Relaxed structures: ZnV2O6

Shear strain was applied to ZnV2O6 between [010] and [001]. The strain is the decrease of the right angle between them, in hundredths of a radian. Only the atoms relaxed in the strained cells.

ZnV2O6 (C2), relaxed in BLYP (SIESTA):
{"group": "C2", "cell": {"a": 10.16, "b": 3.683, "c": 6.941, "beta": 95.39}, "sites": [["O", "4c", 0.0883, 0.0061, 0.7768], ["O", "4c", 0.1411, 0.5025, 0.1361], ["O", "4c", 0.2449, 0.5037, 0.6038], ["V", "4c", 0.2358, 0.0026, 0.6838], ["Zn", "2a", 0, 0.1784, 0]]}

ZnV2O6 (C2), +1.8% shear strain between [010] and [001], relaxed in PBEsol (our DFT code) (doubtful):
9
Lattice="-1.799 0.4449 -4.9249 1.8073 0.4774 -4.9249 -0.0606 -6.7353 0" pbc="T T T"
O -0.006 -0.652 -9.026
V -0.029 -1.422 -7.558
O -0.013 -3.388 -7.327
O -0.032 -0.3 -6.347
Zn -1.167 -6.281 -4.897
O -0.023 -5.531 -3.501
O -0.025 -2.43 -2.545
V -0.015 -4.393 -2.301
O -0.007 -5.138 -0.822

ZnV2O6 (C2), +1.8% shear strain between [010] and [001], relaxed in BLYP (SIESTA):
9
Lattice="-1.8373 0.4624 -5.0576 1.8458 0.4959 -5.0576 -0.0619 -6.9399 0.0055" pbc="T T T"
O -0.003 -0.664 -9.218
V -0.023 -1.463 -7.732
O -0.006 -3.479 -7.541
O -0.023 -0.34 -6.482
Zn -1.247 -6.467 -5.024
O -0.012 -5.659 -3.628
O -0.018 -2.509 -2.59
V -0.01 -4.52 -2.386
O -0.004 -5.296 -0.89

ZnV2O6 (C2), +3.6% shear strain between [010] and [001], relaxed in PBEsol (our DFT code) (doubtful):
9
Lattice="-1.7948 0.4287 -4.9249 1.8114 0.4936 -4.9249 -0.1212 -6.7353 0" pbc="T T T"
O -0.03 -0.64 -9.023
V -0.062 -1.424 -7.562
O -0.033 -3.391 -7.336
O -0.064 -0.314 -6.344
Zn -1.225 -6.288 -4.87
O -0.046 -5.536 -3.504
O -0.057 -2.433 -2.557
V -0.034 -4.392 -2.306
O -0.033 -5.128 -0.823

ZnV2O6 (C2), +3.6% shear strain between [010] and [001], relaxed in BLYP (SIESTA):
9
Lattice="-1.8331 0.4457 -5.0576 1.8501 0.5126 -5.0576 -0.1238 -6.9399 0.0055" pbc="T T T"
O -0.028 -0.654 -9.218
V -0.056 -1.465 -7.738
O -0.028 -3.482 -7.548
O -0.056 -0.352 -6.482
Zn -1.302 -6.473 -4.996
O -0.036 -5.665 -3.628
O -0.052 -2.512 -2.603
V -0.03 -4.519 -2.389
O -0.03 -5.285 -0.888

ZnV2O6 (C2), +5.4% shear strain between [010] and [001], relaxed in PBEsol (our DFT code) (doubtful):
9
Lattice="-1.7907 0.4125 -4.9249 1.8156 0.5098 -4.9249 -0.1819 -6.7353 0" pbc="T T T"
O -0.052 -0.63 -9.023
V -0.095 -1.426 -7.567
O -0.053 -3.393 -7.343
O -0.097 -0.328 -6.341
Zn -1.282 -6.296 -4.843
O -0.071 -5.539 -3.507
O -0.089 -2.436 -2.569
V -0.052 -4.391 -2.309
O -0.058 -5.116 -0.822

ZnV2O6 (C2), +5.4% shear strain between [010] and [001], relaxed in BLYP (SIESTA):
9
Lattice="-1.8289 0.429 -5.0575 1.8543 0.5293 -5.0576 -0.1857 -6.9399 0.0055" pbc="T T T"
O -0.051 -0.645 -9.217
V -0.089 -1.467 -7.743
O -0.048 -3.485 -7.558
O -0.091 -0.365 -6.481
Zn -1.362 -6.479 -4.967
O -0.06 -5.668 -3.631
O -0.084 -2.515 -2.613
V -0.05 -4.518 -2.393
O -0.055 -5.274 -0.888
